Relaxed structures: HfGe2Si3N8

One point defect at a time was put into HfGe2Si3N8: Si vacancy (site 1 of 2); Ge vacancy. The perfect cell has 28 atoms. Its lattice was held, and the atoms relaxed.

HfGe2Si3N8 (C2), relaxed in r2SCAN (VASP):
{"group": "C2", "cell": {"a": 9.548, "b": 6.637, "c": 6.537, "beta": 132.56}, "sites": [["Ge", "4c", 0.1066, 0.496, 0.8665], ["Hf", "2a", 0, 0.9245, 0], ["N", "4c", 0.0405, 0.2518, 0.3051], ["N", "4c", 0.0448, 0.7197, 0.2617], ["N", "4c", 0.2106, 0.9688, 0.7361], ["N", "4c", 0.2376, 0.543, 0.7642], ["Si", "2b", 0, 0.1147, 0.5], ["Si", "4c", 0.2335, 0.7511, 0.6082]]}

A neutral Si vacancy (site 1 of 2) in HfGe2Si3N8 (C2), 28-atom cell, relaxed in r2SCAN (VASP):
27
Lattice="4.6494 0 4.5952 0 6.6373 0 -4.9992 0 4.9463" pbc="T T T"
N -1.066 0.183 1.311
N -1.233 3.11 1.541
Ge 0.64 3.393 1.598
Si -2.464 4.019 2.544
N 1.202 6.279 3.047
Ge -0.779 6.562 3.085
N 1.228 3.998 3.367
N 1.802 5.204 3.485
N 3.241 1.651 3.587
N -1.516 4.951 3.802
N -1.262 1.422 4.052
Si -2.988 1.588 4.293
Hf 0.01 2.985 4.823
Si 2.839 1.622 5.322
N 1.141 1.407 5.507
Si -2.082 4.971 5.523
N -3.816 4.858 5.607
N -3.452 1.779 6.06
N 1.179 4.882 6.071
N -1.346 3.56 6.17
N -1.441 6.342 6.494
Ge 0.547 6.547 6.467
Si -2.567 0.847 7.224
N 1.134 2.937 7.989
Ge -0.79 3.368 7.975
N 0.812 0.223 8.277
Hf -0.686 5.847 9.183

A neutral Si vacancy (site 1 of 2) in HfGe2Si3N8 (C2), 28-atom cell, relaxed in PBEsol (VASP):
27
Lattice="4.6342 0 4.5793 0 6.6246 0 -5.0168 0 4.9636" pbc="T T T"
N -1.077 0.168 1.319
N -1.236 3.111 1.547
Ge 0.635 3.397 1.599
Si -2.472 4.01 2.546
N 1.203 6.264 3.043
Ge -0.779 6.547 3.093
N 1.243 3.99 3.376
N 1.811 5.195 3.491
N 3.252 1.631 3.585
N -1.518 4.933 3.81
N -1.265 1.422 4.063
Si -2.995 1.583 4.308
Hf -0.007 3.002 4.823
Si 2.819 1.619 5.318
N 1.114 1.408 5.496
Si -2.116 4.961 5.525
N -3.856 4.864 5.616
N 1.14 4.862 6.044
N -3.487 1.779 6.069
N -1.383 3.539 6.173
N -1.461 6.326 6.507
Ge 0.524 6.534 6.459
Si -2.597 0.846 7.234
N 1.101 2.934 7.982
Ge -0.819 3.366 7.984
N 0.793 0.207 8.272
Hf -0.747 5.856 9.165

A neutral Ge vacancy in HfGe2Si3N8 (C2), 28-atom cell, relaxed in r2SCAN (VASP):
27
Lattice="4.6494 0 4.5952 0 6.6373 0 -4.9992 0 4.9463" pbc="T T T"
N -1.162 0.267 1.334
N -1.265 3.102 1.595
Ge 0.522 3.362 1.663
Si 2.248 0.693 2.308
Ge -0.813 0.047 3.147
N 0.98 3.581 3.362
N 1.088 6.505 3.392
N 3.329 1.621 3.528
N 3.403 4.799 3.75
N -1.775 5.166 3.67
N -1.262 1.556 4.088
Si 1.686 4.963 4.093
Si -2.59 2.328 4.777
Hf 0.282 2.662 5.015
Si 2.798 1.729 5.299
Si -2.158 5.08 5.439
N -3.876 4.804 5.63
N 1.204 4.59 5.703
N -1.524 3.467 5.931
N -3.634 1.713 6.018
N -1.768 6.416 6.299
N 0.54 1 6.533
Si 2.159 4.098 7.02
N 0.763 0.263 7.363
Ge -0.946 3.285 7.851
N 1.06 3.101 8.031
Hf -0.351 6.235 9.356

A neutral Ge vacancy in HfGe2Si3N8 (C2), 28-atom cell, relaxed in PBEsol (VASP):
27
Lattice="4.6342 0 4.5793 0 6.6246 0 -5.0168 0 4.9636" pbc="T T T"
N -1.172 0.253 1.331
N -1.273 3.1 1.595
Ge 0.518 3.353 1.657
Si 2.239 0.689 2.302
Ge -0.824 0.047 3.147
N 0.983 3.551 3.361
N 1.074 6.496 3.394
N 3.325 1.608 3.521
N 3.398 4.794 3.739
N -1.776 5.151 3.682
N -1.273 1.559 4.086
Si 1.678 4.95 4.089
Si -2.611 2.321 4.789
Hf 0.257 2.662 5.03
Si 2.768 1.721 5.282
Si -2.175 5.07 5.447
N -3.898 4.797 5.639
N 1.165 4.581 5.699
N -1.552 3.449 5.947
N -3.675 1.693 6.021
N -1.771 6.417 6.301
N 0.538 1.033 6.538
Si 2.133 4.089 7.017
N 0.738 0.264 7.357
Ge -0.976 3.274 7.858
N 1.022 3.098 8.027
Hf -0.377 6.245 9.346
